Relaxed structures: ZrTi2Pt3Si3

Biaxial strain was applied to ZrTi2Pt3Si3 in the (0001) plane. Positive strain is tensile. Indices refer to the conventional cell of the ordered crystal (P3m1). On the cubic axes of the simpler crystal in which Ti and Zr aren't told apart, (0001) is of the type {111}. The atoms and the rest of the lattice relaxed, so that the only stress is the imposed one.

ZrTi2Pt3Si3 (P3m1), relaxed in SCAN+rVV10 (VASP):
{"group": "P3m1", "cell": {"a": 4.169, "c": 10.273}, "sites": [["Pt", "1a", 0, 0, 0.7589], ["Pt", "1b", "1/3", "2/3", 0.0815], ["Pt", "1c", "2/3", "1/3", 0.406], ["Si", "1a", 0, 0, 0.0026], ["Si", "1b", "1/3", "2/3", 0.3248], ["Si", "1c", "2/3", "1/3", 0.6756], ["Ti", "1b", "1/3", "2/3", 0.8368], ["Ti", "1c", "2/3", "1/3", 0.1631], ["Zr", "1a", 0, 0, 0.5009]]}

ZrTi2Pt3Si3 (P3m1), -2% biaxial strain in the (0001) plane, relaxed in r2SCAN (our DFT code):
{"group": "P3m1", "cell": {"a": 4.117, "c": 10.513}, "sites": [["Pt", "1a", 0, 0, 0.7587], ["Pt", "1b", "1/3", "2/3", 0.0809], ["Pt", "1c", "2/3", "1/3", 0.4041], ["Si", "1a", 0, 0, 0.0005], ["Si", "1b", "1/3", "2/3", 0.3223], ["Si", "1c", "2/3", "1/3", 0.6752], ["Ti", "1b", "1/3", "2/3", 0.8396], ["Ti", "1c", "2/3", "1/3", 0.1654], ["Zr", "1a", 0, 0, 0.5033]]}

ZrTi2Pt3Si3 (P3m1), -2% biaxial strain in the (0001) plane, relaxed in SCAN+rVV10 (VASP):
{"group": "P3m1", "cell": {"a": 4.085, "c": 10.462}, "sites": [["Pt", "1a", 0, 0, 0.7584], ["Pt", "1b", "1/3", "2/3", 0.0808], ["Pt", "1c", "2/3", "1/3", 0.4031], ["Si", "1a", 0, 0, 0.0004], ["Si", "1b", "1/3", "2/3", 0.3218], ["Si", "1c", "2/3", "1/3", 0.6761], ["Ti", "1b", "1/3", "2/3", 0.8407], ["Ti", "1c", "2/3", "1/3", 0.1654], ["Zr", "1a", 0, 0, 0.5032]]}

ZrTi2Pt3Si3 (P3m1), -1% biaxial strain in the (0001) plane, relaxed in r2SCAN (our DFT code):
{"group": "P3m1", "cell": {"a": 4.159, "c": 10.423}, "sites": [["Pt", "1a", 0, 0, 0.7588], ["Pt", "1b", "1/3", "2/3", 0.0812], ["Pt", "1c", "2/3", "1/3", 0.4052], ["Si", "1a", 0, 0, 0.0017], ["Si", "1b", "1/3", "2/3", 0.3236], ["Si", "1c", "2/3", "1/3", 0.6751], ["Ti", "1b", "1/3", "2/3", 0.838], ["Ti", "1c", "2/3", "1/3", 0.1643], ["Zr", "1a", 0, 0, 0.5021]]}

ZrTi2Pt3Si3 (P3m1), -1% biaxial strain in the (0001) plane, relaxed in SCAN+rVV10 (VASP):
{"group": "P3m1", "cell": {"a": 4.127, "c": 10.362}, "sites": [["Pt", "1a", 0, 0, 0.7585], ["Pt", "1b", "1/3", "2/3", 0.0812], ["Pt", "1c", "2/3", "1/3", 0.4048], ["Si", "1a", 0, 0, 0.0015], ["Si", "1b", "1/3", "2/3", 0.3234], ["Si", "1c", "2/3", "1/3", 0.6757], ["Ti", "1b", "1/3", "2/3", 0.8383], ["Ti", "1c", "2/3", "1/3", 0.1646], ["Zr", "1a", 0, 0, 0.502]]}

ZrTi2Pt3Si3 (P3m1), +1% biaxial strain in the (0001) plane, relaxed in r2SCAN (our DFT code):
{"group": "P3m1", "cell": {"a": 4.243, "c": 10.261}, "sites": [["Pt", "1a", 0, 0, 0.7591], ["Pt", "1b", "1/3", "2/3", 0.0818], ["Pt", "1c", "2/3", "1/3", 0.4073], ["Si", "1a", 0, 0, 0.0038], ["Si", "1b", "1/3", "2/3", 0.3261], ["Si", "1c", "2/3", "1/3", 0.6749], ["Ti", "1b", "1/3", "2/3", 0.8351], ["Ti", "1c", "2/3", "1/3", 0.1622], ["Zr", "1a", 0, 0, 0.4997]]}

ZrTi2Pt3Si3 (P3m1), +1% biaxial strain in the (0001) plane, relaxed in SCAN+rVV10 (VASP):
{"group": "P3m1", "cell": {"a": 4.21, "c": 10.188}, "sites": [["Pt", "1a", 0, 0, 0.7591], ["Pt", "1b", "1/3", "2/3", 0.0819], ["Pt", "1c", "2/3", "1/3", 0.4073], ["Si", "1a", 0, 0, 0.0036], ["Si", "1b", "1/3", "2/3", 0.3261], ["Si", "1c", "2/3", "1/3", 0.6753], ["Ti", "1b", "1/3", "2/3", 0.8348], ["Ti", "1c", "2/3", "1/3", 0.1622], ["Zr", "1a", 0, 0, 0.4998]]}

ZrTi2Pt3Si3 (P3m1), +2% biaxial strain in the (0001) plane, relaxed in r2SCAN (our DFT code):
{"group": "P3m1", "cell": {"a": 4.285, "c": 10.186}, "sites": [["Pt", "1a", 0, 0, 0.7593], ["Pt", "1b", "1/3", "2/3", 0.0821], ["Pt", "1c", "2/3", "1/3", 0.4082], ["Si", "1a", 0, 0, 0.0048], ["Si", "1b", "1/3", "2/3", 0.3273], ["Si", "1c", "2/3", "1/3", 0.6749], ["Ti", "1b", "1/3", "2/3", 0.8337], ["Ti", "1c", "2/3", "1/3", 0.1612], ["Zr", "1a", 0, 0, 0.4985]]}

ZrTi2Pt3Si3 (P3m1), +2% biaxial strain in the (0001) plane, relaxed in SCAN+rVV10 (VASP):
{"group": "P3m1", "cell": {"a": 4.252, "c": 10.112}, "sites": [["Pt", "1a", 0, 0, 0.7595], ["Pt", "1b", "1/3", "2/3", 0.0823], ["Pt", "1c", "2/3", "1/3", 0.4079], ["Si", "1a", 0, 0, 0.0046], ["Si", "1b", "1/3", "2/3", 0.3273], ["Si", "1c", "2/3", "1/3", 0.6753], ["Ti", "1b", "1/3", "2/3", 0.8342], ["Ti", "1c", "2/3", "1/3", 0.1602], ["Zr", "1a", 0, 0, 0.4986]]}

ZrTi2Pt3Si3 (P3m1), +2% biaxial strain in the (0001) plane, other dimensions held, relaxed in r2SCAN (our DFT code):
{"group": "P3m1", "cell": {"a": 4.285, "c": 10.34}, "sites": [["Pt", "1a", 0, 0, 0.7591], ["Pt", "1b", "1/3", "2/3", 0.082], ["Pt", "1c", "2/3", "1/3", 0.4073], ["Si", "1a", 0, 0, 0.0037], ["Si", "1b", "1/3", "2/3", 0.3261], ["Si", "1c", "2/3", "1/3", 0.6751], ["Ti", "1b", "1/3", "2/3", 0.8351], ["Ti", "1c", "2/3", "1/3", 0.1623], ["Zr", "1a", 0, 0, 0.4993]]}

ZrTi2Pt3Si3 (P3m1), +2% biaxial strain in the (0001) plane, other dimensions held, relaxed in SCAN+rVV10 (VASP):
{"group": "P3m1", "cell": {"a": 4.252, "c": 10.274}, "sites": [["Pt", "1a", 0, 0, 0.7593], ["Pt", "1b", "1/3", "2/3", 0.082], ["Pt", "1c", "2/3", "1/3", 0.4071], ["Si", "1a", 0, 0, 0.0035], ["Si", "1b", "1/3", "2/3", 0.3261], ["Si", "1c", "2/3", "1/3", 0.6759], ["Ti", "1b", "1/3", "2/3", 0.835], ["Ti", "1c", "2/3", "1/3", 0.1616], ["Zr", "1a", 0, 0, 0.4995]]}
